Relaxed structures: InAl7N2As6

In InAl7N2As6, every As atom was replaced by P or Sb. Each began in the structure of InAl7N2As6, and the atoms and the lattice relaxed within its symmetry.

InAl7N2As6 (Pmm2), unstable to distortion according to a learned potential, relaxed in r2SCAN (VASP):
{"group": "Pmm2", "cell": {"a": 3.806, "b": 7.688, "c": 10.773}, "sites": [["Al", "1c", 0.5, 0, 0.7765], ["Al", "1d", 0.5, 0.5, 0.2772], ["Al", "1d", 0.5, 0.5, 0.7494], ["Al", "2g", 0, 0.2147, 0.9799], ["Al", "2g", 0, 0.2919, 0.4871], ["As", "1a", 0, 0, 0.401], ["As", "1b", 0, 0.5, 0.8779], ["As", "2h", 0.5, 0.249, 0.6243], ["As", "2h", 0.5, 0.2671, 0.1151], ["In", "1c", 0.5, 0, 0.2477], ["N", "1a", 0, 0, 0.8781], ["N", "1b", 0, 0.5, 0.3794]]}

InAl7N2As6 (Pmm2), unstable to distortion according to a learned potential, relaxed in r2SCAN-L (VASP):
{"group": "Pmm2", "cell": {"a": 3.8, "b": 7.686, "c": 10.8}, "sites": [["Al", "1c", 0.5, 0, 0.7769], ["Al", "1d", 0.5, 0.5, 0.2776], ["Al", "1d", 0.5, 0.5, 0.7489], ["Al", "2g", 0, 0.2147, 0.9798], ["Al", "2g", 0, 0.2923, 0.4873], ["As", "1a", 0, 0, 0.4018], ["As", "1b", 0, 0.5, 0.8774], ["As", "2h", 0.5, 0.2489, 0.6244], ["As", "2h", 0.5, 0.2679, 0.1148], ["In", "1c", 0.5, 0, 0.2472], ["N", "1a", 0, 0, 0.878], ["N", "1b", 0, 0.5, 0.3795]]}

InAl7N2Sb6 (Pmm2), unstable to distortion according to a learned potential, relaxed in r2SCAN (VASP) (doubtful: it relaxed to a cell whose proportions differ from the given one's by over 8%):
{"group": "Pmm2", "cell": {"a": 4.08, "b": 8.402, "c": 11.178}, "sites": [["Al", "1c", 0.5, 0, 0.7882], ["Al", "1d", 0.5, 0.5, 0.2872], ["Al", "1d", 0.5, 0.5, 0.7511], ["Al", "2g", 0, 0.1915, 0.9721], ["Al", "2g", 0, 0.3142, 0.4744], ["In", "1c", 0.5, 0, 0.2545], ["N", "1a", 0, 0, 0.8757], ["N", "1b", 0, 0.5, 0.3737], ["Sb", "1a", 0, 0, 0.4173], ["Sb", "1b", 0, 0.5, 0.8898], ["Sb", "2h", 0.5, 0.2495, 0.6199], ["Sb", "2h", 0.5, 0.2616, 0.1148]]}

InAl7N2Sb6 (Pmm2), held on the lattice of InAl7N2As6, relaxed in PBEsol (VASP):
{"group": "Pmm2", "cell": {"a": 3.79, "b": 7.72, "c": 10.724}, "sites": [["Al", "1c", 0.5, 0, 0.9461], ["Al", "1d", 0.5, 0.5, 0.3053], ["Al", "1d", 0.5, 0.5, 0.5834], ["Al", "2g", 0, 0.2405, 0.9376], ["Al", "2g", 0, 0.3331, 0.4589], ["In", "1c", 0.5, 0, 0.2508], ["N", "1a", 0, 0, 0.946], ["N", "1b", 0, 0.5, 0.3247], ["Sb", "1a", 0, 0, 0.4429], ["Sb", "1b", 0, 0.5, 0.7821], ["Sb", "2h", 0.5, 0.1854, 0.7099], ["Sb", "2h", 0.5, 0.2988, 0.1029]]}

InAl7N2Sb6 (Pmm2), held on the lattice of InAl7N2As6, relaxed in r2SCAN (VASP):
{"group": "Pmm2", "cell": {"a": 3.806, "b": 7.688, "c": 10.773}, "sites": [["Al", "1c", 0.5, 0, 0.9383], ["Al", "1d", 0.5, 0.5, 0.3107], ["Al", "1d", 0.5, 0.5, 0.5857], ["Al", "2g", 0, 0.2403, 0.9427], ["Al", "2g", 0, 0.3327, 0.4628], ["In", "1c", 0.5, 0, 0.2417], ["N", "1a", 0, 0, 0.9446], ["N", "1b", 0, 0.5, 0.3293], ["Sb", "1a", 0, 0, 0.426], ["Sb", "1b", 0, 0.5, 0.7867], ["Sb", "2h", 0.5, 0.1866, 0.7099], ["Sb", "2h", 0.5, 0.3015, 0.103]]}
